Relaxed structures: MgLaScO4

In MgLaScO4, every Sc atom was replaced by Al or Y. Each began in the structure of MgLaScO4, and the atoms and the lattice relaxed within its symmetry.

MgLaYO4 (I4mm), held on the lattice of MgLaScO4, relaxed in PBEsol (VASP):
{"group": "I4mm", "cell": {"a": 3.804, "c": 11.715}, "sites": [["La", "2a", 0, 0, 0.6394], ["Mg", "2a", 0, 0, 0.9985], ["O", "2a", 0, 0, 0.1829], ["O", "2a", 0, 0, 0.8247], ["O", "4b", 0, 0.5, 0.4935], ["Y", "2a", 0, 0, 0.3675]]}
